Crystal record: Ir2Cu3Al5 (C2/m)

The starting structure is that of AlCu (C2/m), with 2/5 of the Cu replaced by Ir in one ordered arrangement.

Method
Structure relaxed by r2SCAN in our DFT code. Relaxed separately: PBEsol (our DFT code) and the machine-learned potential MACE-MPA-0.

Computing times, on virtual CPUs of a shared AMD EPYC server
Method | k-points | One run
r2SCAN (our DFT code) | 9×9×9 | 3.3 min on 1 CPU
r2SCAN (GPAW) | 9×9×9 | not given
PBEsol (our DFT code) | 9×9×9 | 2 min on 1 CPU
r2SCAN+SOC (our DFT code) | 9×9×9 | 2.1 min on 6 CPUs
HSE06 (our DFT code) | 9×9×9 | 79 s on 16 CPUs
HSE03 (our DFT code) | 9×9×9 | 98 s on 16 CPUs
MACE-MPA-0 | n/a | under 1 s on 1 CPU
One run is the wall time to compute the 10-atom cell from scratch, at fixed geometry with those k-points, plus any analysis of its bands, orbitals and charges, which differs between methods.

The density of states is a broadened average over interpolated bands, and can be 20% or more from the value at the Fermi level itself. The k-mesh alone can make changes of about 3% in the density of states, so its trend here is hardly resolved.

Properties
Formation energy (eV/atom): r2SCAN gives −0.519, PBEsol gives −0.473, MACE-MPA-0 gives −0.474
Volume per atom (Å³): r2SCAN gives 14.28, PBEsol gives 14.15, MACE-MPA-0 gives 14.67
Bulk modulus (GPa): MACE-MPA-0 gives 122
Density of states within 0.4 eV of E_F (states/eV per atom): r2SCAN gives 0.30, PBEsol gives 0.31

It has no band gap in r2SCAN. It has none in HSE06 or HSE03 either.

Stability
At 0 K, MACE-MPA-0 finds no imaginary vibration in a supercell of 80 atoms.

Structure
Monoclinic, C2/m (No. 12), with a = 11.927 Å, b = 4.108 Å, c = 7.020 Å, β = 123.9°
Al 2d (0, 1/2, 1/2), 4i (0.8443, 0, 0.151), 4i (0.6257, 0, 0.255)
Cu 2a (0, 0, 0), 4i (0.2505, 0, 0.262)
Ir 4i (0.1039, 0, 0.445)